Relaxed structures: PtN2

In PtN2, one Pt atom in 16 was replaced by Al or In. All runs used one cell of 48 atoms, in which the atoms and the lattice relaxed.

Al substituting for Pt in PtN2 (Pa-3), 1 in 16, relaxed in r2SCAN:
{"group": "R-3", "cell": {"a": 13.618, "c": 8.346}, "sites": [["Al", "3a", 0, 0, 0], ["N", "6c", 0, 0, 0.4155], ["N", "18f", 0, 0.5, 0.5843], ["N", "18f", 0.0264, 0.136, 0.1362], ["N", "18f", 0.027, 0.6384, 0.1387], ["N", "18f", 0.028, 0.222, 0.4716], ["N", "18f", 0.0557, 0.8616, 0.194], ["Pt", "9e", 0, 0.5, 0], ["Pt", "18f", 0.0001, 0.7507, 0.9997], ["Pt", "18f", 0.0832, 0.9167, 0.6674]]}

Al substituting for Pt in PtN2 (Pa-3), 1 in 16, relaxed in PBEsol:
{"group": "R-3", "cell": {"a": 13.559, "c": 8.311}, "sites": [["Al", "3a", 0, 0, 0], ["N", "6c", 0, 0, 0.4153], ["N", "18f", 0, 0.5, 0.5846], ["N", "18f", 0.0263, 0.1365, 0.1367], ["N", "18f", 0.0268, 0.6383, 0.1387], ["N", "18f", 0.0281, 0.2219, 0.4715], ["N", "18f", 0.0556, 0.8614, 0.1941], ["Pt", "9e", 0, 0.5, 0], ["Pt", "18f", 0.0001, 0.7506, 0.9998], ["Pt", "18f", 0.0832, 0.9167, 0.6673]]}

Al substituting for Pt in PtN2 (Pa-3), 1 in 16, relaxed in r2SCAN+rVV10:
{"group": "R-3", "cell": {"a": 13.584, "c": 8.325}, "sites": [["Al", "3a", 0, 0, 0], ["N", "6c", 0, 0, 0.4152], ["N", "18f", 0, 0.5, 0.5846], ["N", "18f", 0.0262, 0.1359, 0.1361], ["N", "18f", 0.0268, 0.6383, 0.1386], ["N", "18f", 0.0281, 0.2219, 0.4715], ["N", "18f", 0.0556, 0.8614, 0.1941], ["Pt", "9e", 0, 0.5, 0], ["Pt", "18f", 0.0001, 0.7507, 0.9997], ["Pt", "18f", 0.0832, 0.9167, 0.6674]]}

In substituting for Pt in PtN2 (Pa-3), 1 in 16, relaxed in r2SCAN:
{"group": "R-3", "cell": {"a": 13.698, "c": 8.396}, "sites": [["In", "3a", 0, 0, 0], ["N", "6c", 0, 0, 0.4157], ["N", "18f", 0, 0.4999, 0.4155], ["N", "18f", 0.0273, 0.6384, 0.1391], ["N", "18f", 0.0279, 0.2218, 0.4713], ["N", "18f", 0.0281, 0.1444, 0.1446], ["N", "18f", 0.0564, 0.8604, 0.196], ["Pt", "9e", 0, 0.5, 0], ["Pt", "18f", 0, 0.7493, 0.9995], ["Pt", "18f", 0.0833, 0.9162, 0.6656]]}

In substituting for Pt in PtN2 (Pa-3), 1 in 16, relaxed in PBEsol:
{"group": "R-3", "cell": {"a": 13.635, "c": 8.358}, "sites": [["In", "3a", 0, 0, 0], ["N", "6c", 0, 0, 0.4154], ["N", "18f", 0, 0.5, 0.4152], ["N", "18f", 0.0271, 0.6384, 0.139], ["N", "18f", 0.028, 0.1447, 0.1448], ["N", "18f", 0.028, 0.2217, 0.4713], ["N", "18f", 0.0562, 0.8601, 0.196], ["Pt", "9e", 0, 0.5, 0], ["Pt", "18f", 0, 0.7493, 0.9996], ["Pt", "18f", 0.0833, 0.9163, 0.6656]]}

In substituting for Pt in PtN2 (Pa-3), 1 in 16, relaxed in r2SCAN+rVV10:
{"group": "R-3", "cell": {"a": 13.662, "c": 8.374}, "sites": [["In", "3a", 0, 0, 0], ["N", "6c", 0, 0, 0.4153], ["N", "18f", 0, 0.4999, 0.4151], ["N", "18f", 0.0271, 0.6383, 0.139], ["N", "18f", 0.0279, 0.1443, 0.1445], ["N", "18f", 0.028, 0.2217, 0.4712], ["N", "18f", 0.0562, 0.8601, 0.196], ["Pt", "9e", 0, 0.5, 0], ["Pt", "18f", 0, 0.2507, 0.0004], ["Pt", "18f", 0.0833, 0.9163, 0.6657]]}
